Relaxed structures: CaLaPt2Ni6B2

One point defect at a time was put into CaLaPt2Ni6B2: Ni-on-B antisite; Ca-on-Pt antisite; La-on-Pt antisite. The perfect cell has 36 atoms. Its lattice was held, and the atoms relaxed.

CaLaPt2Ni6B2 (P6/mmm), relaxed in r2SCAN+rVV10:
{"group": "P6/mmm", "cell": {"a": 5.134, "c": 7.004}, "sites": [["B", "2c", "1/3", "2/3", 0], ["Ca", "1a", 0, 0, 0], ["La", "1b", 0, 0, 0.5], ["Ni", "6i", 0, 0.5, 0.1911], ["Pt", "2d", "1/3", "2/3", 0.5]]}

A neutral Ni-on-B antisite in CaLaPt2Ni6B2 (P6/mmm), 36-atom cell, relaxed in r2SCAN:
{"group": "R32", "cell": {"a": 8.925, "c": 21.079}, "sites": [["B", "6c", 0, 0, 0.1678], ["B", "9e", 0, 0.3228, 0.5], ["Ca", "9e", 0, 0.6716, 0.5], ["La", "9d", 0, 0.6624, 0], ["Ni", "3b", 0, 0, 0.5], ["Ni", "18f", 0.001, 0.1795, 0.5727], ["Ni", "18f", 0.0014, 0.1664, 0.8955], ["Ni", "18f", 0.0024, 0.1693, 0.7706], ["Pt", "3a", 0, 0, 0], ["Pt", "6c", 0, 0, 0.3307], ["Pt", "9d", 0, 0.3215, 0]]}

A neutral Ni-on-B antisite in CaLaPt2Ni6B2 (P6/mmm), 36-atom cell, relaxed in PBEsol:
{"group": "R32", "cell": {"a": 8.863, "c": 20.984}, "sites": [["B", "6c", 0, 0, 0.1678], ["B", "9e", 0, 0.3199, 0.5], ["Ca", "9e", 0, 0.6719, 0.5], ["La", "9d", 0, 0.6621, 0], ["Ni", "3b", 0, 0, 0.5], ["Ni", "18f", 0.0009, 0.1665, 0.8958], ["Ni", "18f", 0.0011, 0.1777, 0.5737], ["Ni", "18f", 0.0021, 0.1698, 0.7705], ["Pt", "3a", 0, 0, 0], ["Pt", "6c", 0, 0, 0.3298], ["Pt", "9d", 0, 0.3206, 0]]}

A neutral Ni-on-B antisite in CaLaPt2Ni6B2 (P6/mmm), 36-atom cell, relaxed in r2SCAN+rVV10:
{"group": "R32", "cell": {"a": 8.893, "c": 21.012}, "sites": [["B", "6c", 0, 0, 0.1679], ["B", "9e", 0, 0.3219, 0.5], ["Ca", "9e", 0, 0.6715, 0.5], ["La", "9d", 0, 0.6623, 0], ["Ni", "3b", 0, 0, 0.5], ["Ni", "18f", 0.001, 0.1787, 0.573], ["Ni", "18f", 0.0012, 0.1664, 0.8957], ["Ni", "18f", 0.0022, 0.1695, 0.7705], ["Pt", "3a", 0, 0, 0], ["Pt", "6c", 0, 0, 0.3304], ["Pt", "9d", 0, 0.3213, 0]]}

A neutral Ca-on-Pt antisite in CaLaPt2Ni6B2 (P6/mmm), 36-atom cell, relaxed in r2SCAN:
{"group": "R32", "cell": {"a": 8.925, "c": 21.079}, "sites": [["B", "3a", 0, 0, 0], ["B", "6c", 0, 0, 0.3319], ["B", "9d", 0, 0.3278, 0], ["Ca", "3b", 0, 0, 0.5], ["Ca", "9d", 0, 0.6674, 0], ["La", "9e", 0, 0.6417, 0.5], ["Ni", "18f", 0.0008, 0.1706, 0.6073], ["Ni", "18f", 0.001, 0.1687, 0.269], ["Ni", "18f", 0.0018, 0.1665, 0.0642], ["Pt", "6c", 0, 0, 0.1671], ["Pt", "9e", 0, 0.3121, 0.5]]}

A neutral Ca-on-Pt antisite in CaLaPt2Ni6B2 (P6/mmm), 36-atom cell, relaxed in PBEsol:
{"group": "R32", "cell": {"a": 8.863, "c": 20.984}, "sites": [["B", "3a", 0, 0, 0], ["B", "6c", 0, 0, 0.3318], ["B", "9d", 0, 0.3278, 0], ["Ca", "3b", 0, 0, 0.5], ["Ca", "9d", 0, 0.6676, 0], ["La", "9e", 0, 0.6438, 0.5], ["Ni", "18f", 0.0007, 0.1703, 0.6068], ["Ni", "18f", 0.001, 0.1688, 0.2686], ["Ni", "18f", 0.0017, 0.1665, 0.0648], ["Pt", "6c", 0, 0, 0.1671], ["Pt", "9e", 0, 0.3147, 0.5]]}

A neutral Ca-on-Pt antisite in CaLaPt2Ni6B2 (P6/mmm), 36-atom cell, relaxed in r2SCAN+rVV10:
{"group": "R32", "cell": {"a": 8.893, "c": 21.012}, "sites": [["B", "3a", 0, 0, 0], ["B", "6c", 0, 0, 0.3319], ["B", "9d", 0, 0.3278, 0], ["Ca", "3b", 0, 0, 0.5], ["Ca", "9d", 0, 0.6674, 0], ["La", "9e", 0, 0.6429, 0.5], ["Ni", "18f", 0.0007, 0.1705, 0.6071], ["Ni", "18f", 0.0009, 0.1687, 0.2688], ["Ni", "18f", 0.0017, 0.1665, 0.0645], ["Pt", "6c", 0, 0, 0.1671], ["Pt", "9e", 0, 0.3129, 0.5]]}

A neutral La-on-Pt antisite in CaLaPt2Ni6B2 (P6/mmm), 36-atom cell, relaxed in r2SCAN:
{"group": "R32", "cell": {"a": 8.925, "c": 21.079}, "sites": [["B", "3a", 0, 0, 0], ["B", "6c", 0, 0, 0.3303], ["B", "9d", 0, 0.3268, 0], ["Ca", "9d", 0, 0.6681, 0], ["La", "3b", 0, 0, 0.5], ["La", "9e", 0, 0.6379, 0.5], ["Ni", "18f", 0.0006, 0.1699, 0.6082], ["Ni", "18f", 0.0011, 0.1697, 0.2689], ["Ni", "18f", 0.0019, 0.1665, 0.0641], ["Pt", "6c", 0, 0, 0.167], ["Pt", "9e", 0, 0.3154, 0.5]]}

A neutral La-on-Pt antisite in CaLaPt2Ni6B2 (P6/mmm), 36-atom cell, relaxed in PBEsol:
{"group": "R32", "cell": {"a": 8.863, "c": 20.984}, "sites": [["B", "3a", 0, 0, 0], ["B", "6c", 0, 0, 0.3305], ["B", "9d", 0, 0.3266, 0], ["Ca", "9d", 0, 0.6684, 0], ["La", "3b", 0, 0, 0.5], ["La", "9e", 0, 0.6409, 0.5], ["Ni", "18f", 0.0005, 0.1696, 0.6075], ["Ni", "18f", 0.0009, 0.1696, 0.2686], ["Ni", "18f", 0.0017, 0.1664, 0.0647], ["Pt", "6c", 0, 0, 0.1671], ["Pt", "9e", 0, 0.3178, 0.5]]}

A neutral La-on-Pt antisite in CaLaPt2Ni6B2 (P6/mmm), 36-atom cell, relaxed in r2SCAN+rVV10:
{"group": "R32", "cell": {"a": 8.893, "c": 21.012}, "sites": [["B", "3a", 0, 0, 0], ["B", "6c", 0, 0, 0.3304], ["B", "9d", 0, 0.3268, 0], ["Ca", "9d", 0, 0.6681, 0], ["La", "3b", 0, 0, 0.5], ["La", "9e", 0, 0.6395, 0.5], ["Ni", "18f", 0.0005, 0.1698, 0.6078], ["Ni", "18f", 0.001, 0.1696, 0.2688], ["Ni", "18f", 0.0018, 0.1665, 0.0643], ["Pt", "6c", 0, 0, 0.167], ["Pt", "9e", 0, 0.3166, 0.5]]}
